Relaxed structures: TiV2RuO6

Biaxial strain was applied to TiV2RuO6 in the (0001) plane. Positive strain is tensile. The atoms and the rest of the lattice relaxed, so that the only stress is the imposed one.

TiV2RuO6 (R3), spin-polarized, relaxed in PBEsol (VASP):
{"group": "R3", "cell": {"a": 4.882, "c": 14.416}, "sites": [["O", "9b", 0.0031, 0.3398, 0.4147], ["O", "9b", 0.0074, 0.687, 0.2512], ["Ru", "3a", 0, 0, 0.8392], ["Ti", "3a", 0, 0, 0.3457], ["V", "3a", 0, 0, 0.1597], ["V", "3a", 0, 0, 0.6576]]}

TiV2RuO6 (R3), -0.5% biaxial strain in the (0001) plane, spin-polarized, relaxed in PBEsol (VASP):
{"group": "R3", "cell": {"a": 4.857, "c": 14.503}, "sites": [["O", "9b", 0.0066, 0.3362, 0.9187], ["O", "9b", 0.0198, 0.6739, 0.4154], ["Ru", "3a", 0, 0, 0.1609], ["Ti", "3a", 0, 0, 0.6547], ["V", "3a", 0, 0, 0.3423], ["V", "3a", 0, 0, 0.84]]}

TiV2RuO6 (R3), +0.5% biaxial strain in the (0001) plane, spin-polarized, relaxed in PBEsol (VASP):
{"group": "R3", "cell": {"a": 4.906, "c": 14.327}, "sites": [["O", "9b", 0.003, 0.3301, 0.748], ["O", "9b", 0.0074, 0.6875, 0.2512], ["Ru", "3a", 0, 0, 0.8393], ["Ti", "3a", 0, 0, 0.3461], ["V", "3a", 0, 0, 0.1594], ["V", "3a", 0, 0, 0.6574]]}

TiV2RuO6 (R3), +1% biaxial strain in the (0001) plane, spin-polarized, relaxed in PBEsol (VASP):
{"group": "R3", "cell": {"a": 4.931, "c": 14.239}, "sites": [["O", "9b", 0.0062, 0.3369, 0.9186], ["O", "9b", 0.0213, 0.6742, 0.4155], ["Ru", "3a", 0, 0, 0.1605], ["Ti", "3a", 0, 0, 0.6535], ["V", "3a", 0, 0, 0.3427], ["V", "3a", 0, 0, 0.8409]]}

TiV2RuO6 (R3), +1% biaxial strain in the (0001) plane, other dimensions held, spin-polarized, relaxed in PBEsol (VASP):
{"group": "R3", "cell": {"a": 4.931, "c": 14.417}, "sites": [["O", "9b", 0.0069, 0.3381, 0.9187], ["O", "9b", 0.0217, 0.6739, 0.4155], ["Ru", "3a", 0, 0, 0.1607], ["Ti", "3a", 0, 0, 0.6536], ["V", "3a", 0, 0, 0.3429], ["V", "3a", 0, 0, 0.8405]]}
